Relaxed structures: LaAsO4

In LaAsO4, every As atom was replaced by P or Sb. Each began in the structure of LaAsO4, and the atoms and the lattice relaxed within its symmetry.

LaAsO4 (I41/a), relaxed in rev-vdW-DF2 (VASP):
{"group": "I4_1/a", "origin": 2, "cell": {"a": 5.211, "c": 11.85}, "sites": [["As", "4b", 0, 0.25, 0.625], ["La", "4a", 0, 0.25, 0.125], ["O", "16f", 0.1341, 0.4959, 0.7027]]}

LaAsO4 (I41/a), relaxed in r2SCAN+D3(BJ)-ATM (our DFT code):
{"group": "I4_1/a", "origin": 2, "cell": {"a": 5.18, "c": 11.847}, "sites": [["As", "4b", 0, 0.25, 0.625], ["La", "4a", 0, 0.25, 0.125], ["O", "16f", 0.1294, 0.4939, 0.7017]]}

LaAsO4 (I41/a), relaxed in rMS-RPBEl (VASP):
{"group": "I4_1/a", "origin": 2, "cell": {"a": 5.238, "c": 12.026}, "sites": [["As", "4b", 0, 0.25, 0.625], ["La", "4a", 0, 0.25, 0.125], ["O", "16f", 0.1322, 0.4961, 0.7012]]}

LaAsO4 (I41/a), relaxed in vdW-DF-cx (SIESTA):
{"group": "I4_1/a", "origin": 2, "cell": {"a": 5.191, "c": 11.852}, "sites": [["As", "4b", 0, 0.25, 0.625], ["La", "4a", 0, 0.25, 0.125], ["O", "16f", 0.1358, 0.4969, 0.7036]]}

LaPO4 (I41/a), relaxed in r2SCAN (our DFT code):
{"group": "I4_1/a", "origin": 2, "cell": {"a": 4.995, "c": 11.902}, "sites": [["La", "4a", 0, 0.25, 0.125], ["O", "16f", 0.1016, 0.4875, 0.6964], ["P", "4b", 0, 0.25, 0.625]]}

LaPO4 (I41/a), relaxed in rev-vdW-DF2 (VASP):
{"group": "I4_1/a", "origin": 2, "cell": {"a": 4.998, "c": 11.853}, "sites": [["La", "4a", 0, 0.25, 0.125], ["O", "16f", 0.1044, 0.4883, 0.697], ["P", "4b", 0, 0.25, 0.625]]}

LaPO4 (I41/a), relaxed in r2SCAN+D3(BJ)-ATM (our DFT code):
{"group": "I4_1/a", "origin": 2, "cell": {"a": 4.986, "c": 11.869}, "sites": [["La", "4a", 0, 0.25, 0.125], ["O", "16f", 0.1017, 0.4877, 0.6966], ["P", "4b", 0, 0.25, 0.625]]}

LaPO4 (I41/a), relaxed in rMS-RPBEl (VASP):
{"group": "I4_1/a", "origin": 2, "cell": {"a": 5.027, "c": 12.018}, "sites": [["La", "4a", 0, 0.25, 0.125], ["O", "16f", 0.1041, 0.4873, 0.6959], ["P", "4b", 0, 0.25, 0.625]]}

LaPO4 (I41/a), relaxed in vdW-DF-cx (SIESTA):
{"group": "I4_1/a", "origin": 2, "cell": {"a": 4.98, "c": 11.874}, "sites": [["La", "4a", 0, 0.25, 0.125], ["O", "16f", 0.1069, 0.4898, 0.6978], ["P", "4b", 0, 0.25, 0.625]]}

LaSbO4 (I41/a), relaxed in r2SCAN (our DFT code):
{"group": "I4_1/a", "origin": 2, "cell": {"a": 5.426, "c": 11.719}, "sites": [["La", "4a", 0, 0.25, 0.125], ["O", "16f", 0.1649, 0.496, 0.7102], ["Sb", "4b", 0, 0.25, 0.625]]}

LaSbO4 (I41/a), relaxed in rev-vdW-DF2 (VASP):
{"group": "I4_1/a", "origin": 2, "cell": {"a": 5.435, "c": 11.685}, "sites": [["La", "4a", 0, 0.25, 0.125], ["O", "16f", 0.1697, 0.4967, 0.712], ["Sb", "4b", 0, 0.25, 0.625]]}

LaSbO4 (I41/a), relaxed in r2SCAN+D3(BJ)-ATM (our DFT code):
{"group": "I4_1/a", "origin": 2, "cell": {"a": 5.414, "c": 11.68}, "sites": [["La", "4a", 0, 0.25, 0.125], ["O", "16f", 0.1655, 0.4957, 0.7106], ["Sb", "4b", 0, 0.25, 0.625]]}

LaSbO4 (I41/a), relaxed in rMS-RPBEl (VASP):
{"group": "I4_1/a", "origin": 2, "cell": {"a": 5.465, "c": 11.86}, "sites": [["La", "4b", 0, 0.25, 0.625], ["O", "16f", 0.1654, 0.4987, 0.2097], ["Sb", "4a", 0, 0.25, 0.125]]}

LaSbO4 (I41/a), relaxed in vdW-DF-cx (SIESTA):
{"group": "I4_1/a", "origin": 2, "cell": {"a": 5.43, "c": 11.639}, "sites": [["La", "4b", 0, 0.25, 0.625], ["O", "16f", 0.1748, 0.4958, 0.2141], ["Sb", "4a", 0, 0.25, 0.125]]}

LaPO4 (I41/a), held on the lattice of LaAsO4, relaxed in r2SCAN (our DFT code):
{"group": "I4_1/a", "origin": 2, "cell": {"a": 5.19, "c": 11.881}, "sites": [["La", "4a", 0, 0.25, 0.125], ["O", "16f", 0.0971, 0.4832, 0.6961], ["P", "4b", 0, 0.25, 0.625]]}

LaPO4 (I41/a), held on the lattice of LaAsO4, relaxed in PBEsol (our DFT code):
{"group": "I4_1/a", "origin": 2, "cell": {"a": 5.173, "c": 11.775}, "sites": [["La", "4a", 0, 0.25, 0.125], ["O", "16f", 0.1003, 0.4846, 0.6969], ["P", "4b", 0, 0.25, 0.625]]}

LaPO4 (I41/a), held on the lattice of LaAsO4, relaxed in rev-vdW-DF2 (VASP):
{"group": "I4_1/a", "origin": 2, "cell": {"a": 5.211, "c": 11.852}, "sites": [["La", "4a", 0, 0.25, 0.125], ["O", "16f", 0.0993, 0.4839, 0.6966], ["P", "4b", 0, 0.25, 0.625]]}

LaPO4 (I41/a), held on the lattice of LaAsO4, relaxed in r2SCAN+D3(BJ)-ATM (our DFT code):
{"group": "I4_1/a", "origin": 2, "cell": {"a": 5.18, "c": 11.847}, "sites": [["La", "4a", 0, 0.25, 0.125], ["O", "16f", 0.0973, 0.4834, 0.6963], ["P", "4b", 0, 0.25, 0.625]]}

LaPO4 (I41/a), held on the lattice of LaAsO4, relaxed in rMS-RPBEl (VASP):
{"group": "I4_1/a", "origin": 2, "cell": {"a": 5.238, "c": 12.028}, "sites": [["La", "4a", 0, 0.25, 0.125], ["O", "16f", 0.0977, 0.4829, 0.6955], ["P", "4b", 0, 0.25, 0.625]]}

LaPO4 (I41/a), held on the lattice of LaAsO4, relaxed in HSE06 (our DFT code):
{"group": "I4_1/a", "origin": 2, "cell": {"a": 5.182, "c": 11.866}, "sites": [["La", "4a", 0, 0.25, 0.125], ["O", "16f", 0.0981, 0.4829, 0.6958], ["P", "4b", 0, 0.25, 0.625]]}

LaPO4 (I41/a), held on the lattice of LaAsO4, relaxed in vdW-DF-cx (SIESTA):
{"group": "I4_1/a", "origin": 2, "cell": {"a": 5.191, "c": 11.851}, "sites": [["La", "4a", 0, 0.25, 0.125], ["O", "16f", 0.1024, 0.4857, 0.6974], ["P", "4b", 0, 0.25, 0.625]]}
